Computed properties of ZrPt2Mg (P42/mmc)

ZrPt2Mg was built from ZrPt2In (Fm-3m) by rearranging the Zr and In atoms into a pattern of space group P42/mmc, then replacing In by Mg.

We optimised the atoms and lattice with plane-wave r2SCAN in our DFT code, keeping the symmetry. For comparison we relaxed it with the hybrid HSE06 (our DFT code) and PBEsol (our DFT code).

Computing times, on virtual CPUs of a shared AMD EPYC server
Method | k-points | One run
r2SCAN (our DFT code) | 5×5×5 | 65 s on 1 CPU
r2SCAN (VASP) | 5×5×5 | not given
PBEsol (our DFT code) | 5×5×5 | 37 s on 1 CPU
r2SCAN+SOC (our DFT code) | 5×5×5 | 59 s on 4 CPUs
MS1 (VASP) | 5×5×5 | not given
HSE06 (our DFT code) | 5×5×5 | 76 s on 8 CPUs
One run is the wall time to compute the 16-atom cell from scratch, at fixed geometry with those k-points, plus any analysis of its bands, orbitals and charges, which differs between methods.

HSE06 tends to make a metal's bands too wide and its moments too large, so a GGA is often nearer to measurement. The density of states is a broadened average over interpolated bands, and can be 20% or more from the value at the Fermi level itself.

The crystal is tetragonal (P42/mmc). Its primitive cell in fractional coordinates:
a, b, c = 6.454, 6.454, 6.695 Å; α, β, γ = 90°, 90°, 90°
Zr 0 0 0
Zr 0 0.5 0.5
Zr 0.5 0.5 0.5
Zr 0 0.5 0
Mg 0.5 0 0.5
Mg 0.5 0.5 0
Mg 0.5 0 0
Mg 0 0 0.5
Pt 0.2494 0.2506 0.25
Pt 0.2494 0.7494 0.75
Pt 0.7506 0.2506 0.75
Pt 0.7506 0.7494 0.25
Pt 0.7506 0.7494 0.75
Pt 0.7506 0.2506 0.25
Pt 0.2494 0.7494 0.25
Pt 0.2494 0.2506 0.75

Property | Method and value
Formation energy (eV/atom) | r2SCAN gives −0.963, HSE06 gives −1.017, PBEsol gives −0.877
Volume per atom (Å³) | r2SCAN gives 17.43, HSE06 gives 17.43, PBEsol gives 17.10
Bulk modulus (GPa) | PBEsol gives 141
Density of states within 0.4 eV of E_F (states/eV per atom) | r2SCAN gives 0.57, HSE06 gives 0.46, PBEsol gives 0.63

It has no band gap in r2SCAN, and the states at the Fermi level are mainly Zr d and Pt d. It has none in HSE06 either. The machine-learned potential SevenNet-0 has no result, as it relaxes the crystal to another structure.